Relaxed structures: Pd2Si

In Pd2Si, one Pd atom in 18 (11-fold site) was replaced by Fe or Ga. All runs used one cell of 27 atoms, in which the atoms and the lattice relaxed.

Fe substituting for Pd (11-fold site) in Pd2Si (P31m), 1 in 18, spin-polarized, relaxed in PBEsol:
27
Lattice="6.4381 0.003 3.4634 -3.2165 5.5712 3.4636 -3.2217 -5.5741 3.4634" pbc="T T T"
Pd -0.842 -1.477 1.737
Pd 1.7 -0.009 1.737
Pd -0.859 1.489 1.695
Pd -1.947 3.372 3.444
Pd -1.931 -3.387 3.465
Pd 1.266 -2.193 3.488
Pd -2.532 -0.005 3.462
Si -0.003 0.005 3.468
Pd 3.899 -0.021 3.465
Pd 1.27 2.19 3.462
Si -3.207 5.555 3.459
Pd 2.355 -4.08 5.235
Si -0.007 -3.711 5.219
Si -3.218 -1.855 5.16
Si 3.218 -1.85 5.219
Pd -0.843 -1.469 5.221
Pd -4.742 -0.016 5.169
Pd 1.694 -0.004 5.221
Pd -0.857 1.484 5.194
Si -3.223 1.855 5.193
Si 3.216 1.859 5.16
Si 0.005 3.718 5.193
Pd 2.385 4.098 5.169
Fe 1.284 -2.223 6.923
Pd -2.544 0.029 6.931
Si -0.001 0.001 6.932
Pd 1.246 2.218 6.931

Ga substituting for Pd (11-fold site) in Pd2Si (P31m), 1 in 18, relaxed in PBEsol:
27
Lattice="6.5941 0.0344 3.3486 -3.2697 5.6632 3.3527 -3.3268 -5.6935 3.3486" pbc="T T T"
Pd -0.818 -1.52 1.604
Pd 1.726 -0.051 1.604
Pd -0.9 1.558 1.556
Pd -1.986 3.439 3.25
Pd -1.949 -3.435 3.328
Pd 1.282 -2.221 3.345
Pd -2.502 -0.124 3.347
Si 0.028 -0.049 3.339
Pd 3.949 -0.03 3.328
Pd 1.358 2.104 3.347
Pd -4.806 -0.058 4.929
Pd -0.891 1.543 4.936
Pd 2.453 4.134 4.929
Si -0.126 -3.843 4.97
Si 3.391 -1.812 4.97
Si -3.281 1.879 4.956
Si 0.014 3.781 4.956
Pd 2.286 -3.96 5.229
Si -3.166 -1.922 5.198
Pd -0.785 -1.522 5.172
Pd 1.71 -0.081 5.172
Si 3.248 1.78 5.198
Pd -2.577 0.104 6.701
Pd 1.199 2.284 6.701
Ga 1.25 -2.166 6.803
Si -0.143 0.247 6.789
Si 0.004 -0.007 9.967
